Relaxed structures: KNa4Cl5

In KNa4Cl5, one Na atom in 12 (site 1 of 2) was replaced by Li or Cd. All runs used one cell of 30 atoms, in which the atoms and the lattice relaxed.

Li substituting for Na (site 1 of 2) in KNa4Cl5 (C2/m), 1 in 12, relaxed in r2SCAN (VASP):
30
Lattice="0 -6.9556 0.0026 -6.0258 3.4778 -0.0013 0 2.3248 -16.5831" pbc="T T T"
K -2.009 -1.177 -16.54
K -6.007 -1.145 -16.539
K -4.036 2.333 -16.541
Cl -2.009 -3.561 -14.535
Cl -3.946 0.039 -14.534
Cl -0.071 0.039 -14.534
Na -4.015 -2.326 -13.018
Na -0.003 -2.326 -13.018
Li -2.009 1.153 -13.048
Cl -0.067 -4.679 -11.502
Cl -2.009 -1.084 -11.504
Cl -3.951 2.277 -11.505
Na -2.009 -3.477 -9.902
Na -4.018 0.001 -9.9
Na 0 0.001 -9.9
Cl -4.015 -2.313 -8.323
Cl -0.002 -2.313 -8.323
Cl -2.009 1.16 -8.299
Na -0.002 -4.628 -6.739
Na -2.009 -1.149 -6.707
Na -4.015 2.327 -6.742
Cl -2.009 -3.469 -5.138
Cl -4.022 0.01 -5.139
Cl -6.021 3.488 -5.14
Na -4.012 -2.302 -3.551
Na -0.005 -2.302 -3.551
Na -2.009 1.167 -3.548
Cl 0 -4.633 -1.963
Cl -4.017 2.322 -1.965
Cl -2.009 -1.155 -1.949

Li substituting for Na (site 1 of 2) in KNa4Cl5 (C2/m), 1 in 12, relaxed in PBE (GPAW) (doubtful: it relaxed to a cell whose proportions differ from the given one's by over 8%):
30
Lattice="0 -7.0707 0 -6.1235 3.5353 0 0 2.3569 -16.8013" pbc="T T T"
K -6.108 -1.17 -16.752
K -2.041 -1.196 -16.752
K -4.097 2.366 -16.752
Cl -2.041 -3.623 -14.748
Cl -4.006 0.044 -14.747
Cl -0.076 0.044 -14.747
Na -4.082 -2.357 -13.214
Na 0 -2.357 -13.214
Li -2.041 1.177 -13.228
Cl -0.079 -4.759 -11.683
Cl -2.041 -1.087 -11.683
Cl -4.004 2.311 -11.683
Na -2.041 -3.541 -10.054
Na -4.078 0.003 -10.054
Na -0.004 0.003 -10.054
Cl -4.082 -2.357 -8.447
Cl 0 -2.357 -8.447
Cl -2.041 1.179 -8.406
Na -0.001 -4.714 -6.811
Na -2.041 -1.178 -6.811
Na -4.082 2.357 -6.811
Cl -2.041 -3.532 -5.189
Cl -4.086 -0.002 -5.189
Cl -6.12 3.534 -5.189
Na -4.079 -2.355 -3.565
Na -0.004 -2.355 -3.565
Na -2.041 1.174 -3.568
Cl 0 -4.714 -1.955
Cl -4.082 2.357 -1.955
Cl -2.041 -1.178 -1.946

Cd substituting for Na (site 1 of 2) in KNa4Cl5 (C2/m), 1 in 12, spin-polarized, relaxed in r2SCAN (VASP):
30
Lattice="0 -7.0481 0 -6.1048 3.524 0 0 2.3493 -16.7249" pbc="T T T"
Cl -2.035 -3.42 -14.801
Cl -4.16 -0.055 -14.801
Cl -6.015 3.469 -14.801
Na -4.072 -2.356 -13.138
Na -6.103 1.168 -13.138
Cd -2.035 1.172 -13.148
Cl -2.035 -1.278 -11.477
Cl -6.016 -1.125 -11.475
Cl -4.159 2.399 -11.475
Na -2.035 -3.547 -9.906
Na -4.046 0.012 -9.906
Na -0.024 0.012 -9.906
Cl -4.07 -2.348 -8.321
Cl 0 -2.348 -8.321
Cl -2.035 1.177 -8.343
Na -6.099 -1.169 -6.752
Na -2.035 -1.173 -6.756
Na -4.076 2.355 -6.752
Cl -2.035 -3.526 -5.176
Cl -4.066 0.004 -5.176
Cl -0.003 0.004 -5.176
Na -4.079 -2.351 -3.601
Na -6.096 1.173 -3.601
Na -2.035 1.18 -3.594
Cl -2.035 -1.176 -2.052
Cl 0.001 -4.698 -2.018
Cl -4.07 2.35 -2.018
K -2.035 -3.485 -0.052
K -4.035 -0.021 -0.052
K -0.035 -0.021 -0.052

Cd substituting for Na (site 1 of 2) in KNa4Cl5 (C2/m), 1 in 12, spin-polarized, relaxed in PBE (GPAW) (doubtful: it relaxed to a cell whose proportions differ from the given one's by over 8%):
30
Lattice="0 -7.1618 0 -6.2025 3.5809 0 0 2.3872 -16.9563" pbc="T T T"
Cl -2.068 -3.492 -15.024
Cl -4.212 -0.045 -15.024
Cl -6.125 3.536 -15.024
Na -4.135 -2.387 -13.341
Na 0 -2.387 -13.341
Cd -2.068 1.193 -13.342
Cl -2.068 -1.29 -11.654
Cl -6.119 -1.146 -11.654
Cl -4.218 2.435 -11.654
Na -2.068 -3.604 -10.053
Na -4.115 0.011 -10.053
Na -0.02 0.011 -10.053
Cl -2.068 1.193 -8.464
Cl -4.135 -2.387 -8.437
Cl 0 -2.387 -8.437
Na -6.196 -1.19 -6.842
Na -2.068 -1.201 -6.84
Na -4.142 2.391 -6.842
Cl -2.068 -3.585 -5.235
Cl -4.132 0.002 -5.235
Cl -0.003 0.002 -5.235
Na -4.141 -2.391 -3.63
Na -6.196 1.19 -3.63
Na -2.068 1.201 -3.629
Cl 0 -4.774 -2.023
Cl -2.068 -1.194 -2.044
Cl -4.136 2.388 -2.023
K -2.068 -3.55 -0.049
K -4.108 -0.015 -0.049
K -0.027 -0.015 -0.049
